Relaxed structures: GeSi3

In GeSi3, every Ge atom was replaced by C or Sn. Each began in the structure of GeSi3, and the atoms and the lattice relaxed within its symmetry.

GeSi3 (P3m1), relaxed in PBEsol (VASP):
{"group": "P3m1", "cell": {"a": 3.863, "c": 12.766}, "sites": [["Ge", "1b", "1/3", "2/3", 0.2199], ["Ge", "1c", "2/3", "1/3", 0.9668], ["Si", "1b", "1/3", "2/3", 0.0315], ["Si", "1b", "1/3", "2/3", 0.5315], ["Si", "1b", "1/3", "2/3", 0.7171], ["Si", "1c", "2/3", "1/3", 0.285], ["Si", "1c", "2/3", "1/3", 0.4702], ["Si", "1c", "2/3", "1/3", 0.778]]}

GeSi3 (P3m1), relaxed in PBE (Quantum ESPRESSO):
{"group": "P3m1", "cell": {"a": 3.894, "c": 12.867}, "sites": [["Ge", "1b", "1/3", "2/3", 0.2203], ["Ge", "1c", "2/3", "1/3", 0.9666], ["Si", "1b", "1/3", "2/3", 0.0315], ["Si", "1b", "1/3", "2/3", 0.5314], ["Si", "1b", "1/3", "2/3", 0.7168], ["Si", "1c", "2/3", "1/3", 0.2857], ["Si", "1c", "2/3", "1/3", 0.4704], ["Si", "1c", "2/3", "1/3", 0.7773]]}

CSi3 (P3m1), relaxed in PBEsol (VASP):
{"group": "P3m1", "cell": {"a": 3.339, "c": 11.871}, "sites": [["C", "1b", "1/3", "2/3", 0.1959], ["C", "1c", "2/3", "1/3", 0.9878], ["Si", "1b", "1/3", "2/3", 0.0352], ["Si", "1b", "1/3", "2/3", 0.5385], ["Si", "1b", "1/3", "2/3", 0.7311], ["Si", "1c", "2/3", "1/3", 0.243], ["Si", "1c", "2/3", "1/3", 0.441], ["Si", "1c", "2/3", "1/3", 0.8275]]}

SnSi3 (P3m1), relaxed in PBEsol (VASP):
{"group": "P3m1", "cell": {"a": 4.015, "c": 13.332}, "sites": [["Si", "1b", "1/3", "2/3", 0.0327], ["Si", "1b", "1/3", "2/3", 0.5317], ["Si", "1b", "1/3", "2/3", 0.71], ["Si", "1c", "2/3", "1/3", 0.3011], ["Si", "1c", "2/3", "1/3", 0.4779], ["Si", "1c", "2/3", "1/3", 0.7629], ["Sn", "1b", "1/3", "2/3", 0.2257], ["Sn", "1c", "2/3", "1/3", 0.9579]]}

SnSi3 (P3m1), relaxed in PBE (Quantum ESPRESSO):
{"group": "P3m1", "cell": {"a": 4.053, "c": 13.451}, "sites": [["Si", "1b", "1/3", "2/3", 0.0327], ["Si", "1b", "1/3", "2/3", 0.5317], ["Si", "1b", "1/3", "2/3", 0.7095], ["Si", "1c", "2/3", "1/3", 0.3012], ["Si", "1c", "2/3", "1/3", 0.4775], ["Si", "1c", "2/3", "1/3", 0.7628], ["Sn", "1b", "1/3", "2/3", 0.2262], ["Sn", "1c", "2/3", "1/3", 0.9584]]}

SnSi3 (P3m1), held on the lattice of GeSi3, relaxed in PBEsol (VASP):
{"group": "P3m1", "cell": {"a": 3.864, "c": 12.758}, "sites": [["Si", "1b", "1/3", "2/3", 0.0326], ["Si", "1b", "1/3", "2/3", 0.5316], ["Si", "1b", "1/3", "2/3", 0.7111], ["Si", "1c", "2/3", "1/3", 0.3033], ["Si", "1c", "2/3", "1/3", 0.4811], ["Si", "1c", "2/3", "1/3", 0.7604], ["Sn", "1b", "1/3", "2/3", 0.2249], ["Sn", "1c", "2/3", "1/3", 0.955]]}

SnSi3 (P3m1), held on the lattice of GeSi3, relaxed in PBE (Quantum ESPRESSO):
{"group": "P3m1", "cell": {"a": 3.895, "c": 12.859}, "sites": [["Si", "1b", "1/3", "2/3", 0.0327], ["Si", "1b", "1/3", "2/3", 0.5316], ["Si", "1b", "1/3", "2/3", 0.7106], ["Si", "1c", "2/3", "1/3", 0.3034], ["Si", "1c", "2/3", "1/3", 0.4806], ["Si", "1c", "2/3", "1/3", 0.7604], ["Sn", "1b", "1/3", "2/3", 0.2253], ["Sn", "1c", "2/3", "1/3", 0.9554]]}
